Tetragonal Pd8TeS from first principles

Pd8TeS was built from Pd4S (P-421c) by replacing 50% of the S by Te in an ordered pattern.

Method
r2SCAN: meta-GGA DFT (our DFT code), gave the structure
HSE06: hybrid DFT (our DFT code), relaxed for itself
PBEsol: plane-wave DFT (our DFT code), relaxed for itself

Computing times, on virtual CPUs of a shared AMD EPYC server
Method | k-points | One run
r2SCAN (our DFT code) | 6×6×6 | 97 s on 1 CPU
PBEsol (our DFT code) | 6×6×6 | 58 s on 1 CPU
rSCAN (VASP) | 6×6×6 | not given
TM (VASP) | 6×6×6 | not given
HISS (our DFT code) | 6×6×6 | 72 s on 8 CPUs
HSE06 (our DFT code) | 6×6×6 | 70 s on 8 CPUs
One run is the wall time to compute the 10-atom cell from scratch, at fixed geometry with those k-points, plus any analysis of its bands, orbitals and charges, which differs between methods.

The formation energy's elemental references include the S8 molecule. HSE06 tends to make a metal's bands too wide and its moments too large, so a GGA is often nearer to measurement. The density of states is a broadened average over interpolated bands, and can be 20% or more from the value at the Fermi level itself.

Structure
The crystal is tetragonal (P-4). Its primitive cell in JSON:
{"lattice_angstrom": [[5.2929, 0.0, 0.0], [0.0, 5.2929, 0.0], [0.0, 0.0, 5.7211]], "species": ["Te", "S", "Pd", "Pd", "Pd", "Pd", "Pd", "Pd", "Pd", "Pd"], "fractional": [[0.0, 0.0, 0.0], [0.5, 0.5, 0.5], [0.1364, 0.2791, 0.356], [0.2791, 0.8636, 0.644], [0.8636, 0.7209, 0.356], [0.7209, 0.1364, 0.644], [0.62, 0.2433, 0.165], [0.7567, 0.62, 0.835], [0.38, 0.7567, 0.165], [0.2433, 0.38, 0.835]]}

Properties
Property | Method and value
Formation energy (eV/atom) | r2SCAN gives −0.215, HSE06 gives −0.369, PBEsol gives −0.208
Volume per atom (Å³) | r2SCAN gives 16.03, HSE06 gives 15.90, PBEsol gives 15.54
Bulk modulus (GPa) | r2SCAN gives 148, PBEsol gives 167
Density of states within 0.4 eV of E_F (states/eV per atom) | r2SCAN gives 0.51, HSE06 gives 0.36, PBEsol gives 0.53

It has no band gap in r2SCAN, and the states at the Fermi level are mainly Pd d. It has none in HISS or HSE06 either.

Stability
At 0 K, PBEsol finds no imaginary vibration at the zone centre.